Relaxed structures: CuAsN2

The As and Cu atoms of CuAsN2 were arranged in different patterns on the sites that they share. All patterns used one cell of 16 atoms with 8 of these sites, and the atoms and the lattice relaxed.

CuAsN2 (Fdd2), I-42d order, relaxed in r2SCAN (VASP):
{"group": "Fdd2", "cell": {"a": 6.512, "b": 6.512, "c": 8.413}, "sites": [["As", "8a", 0, 0, 0.4998], ["Cu", "8a", 0, 0, 0.0004], ["N", "16b", 0.0231, 0.2729, 0.8749]]}

CuAsN2 (Fdd2), I-42d order, relaxed in PBEsol (VASP):
{"group": "Fdd2", "cell": {"a": 6.454, "b": 6.455, "c": 8.535}, "sites": [["As", "8a", 0, 0, 0.5], ["Cu", "8a", 0, 0, 0], ["N", "16b", 0.0184, 0.2684, 0.875]]}

CuAsN2 (C2), unstable to distortion according to a learned potential, relaxed in PBEsol (VASP):
{"group": "C2", "cell": {"a": 6.364, "b": 8.547, "c": 6.762, "beta": 92.2}, "sites": [["As", "2a", 0, 0.9961, 0], ["As", "2b", 0, 0.9964, 0.5], ["As", "4c", 0.2175, 0.2536, 0.2592], ["Cu", "2a", 0, 0.5075, 0], ["Cu", "2b", 0, 0.4952, 0.5], ["Cu", "4c", 0.2477, 0.7433, 0.2392], ["N", "4c", 0.003, 0.3826, 0.7516], ["N", "4c", 0.0301, 0.8648, 0.7108], ["N", "4c", 0.2326, 0.1209, 0.4824], ["N", "4c", 0.2385, 0.1372, 0.0293]]}

CuAsN2 (P1), relaxed in PBEsol (VASP):
16
Lattice="2.1012 2.3728 -4.3724 2.1806 2.4767 4.4726 4.3313 -4.8958 -0.0124" pbc="T T T"
As 6.168 -2.292 -4.281
N 3.086 1.314 -3.329
N 5.483 -0.941 -3.119
Cu 4.31 -2.354 -2.21
As 4.213 2.218 -2.21
Cu 2.178 -0.069 -2.126
N 5.42 1.273 -1.226
N 3.232 -1.247 -1.139
N 5.34 -3.704 -0.986
N 3.309 2.994 -0.896
Cu 4.344 -0.108 -0.152
Cu 2.16 -2.315 -0.038
As 2.098 2.193 0.094
N 5.514 -1.285 0.964
N 3.083 1.138 1.259
As 4.524 -2.243 2.308
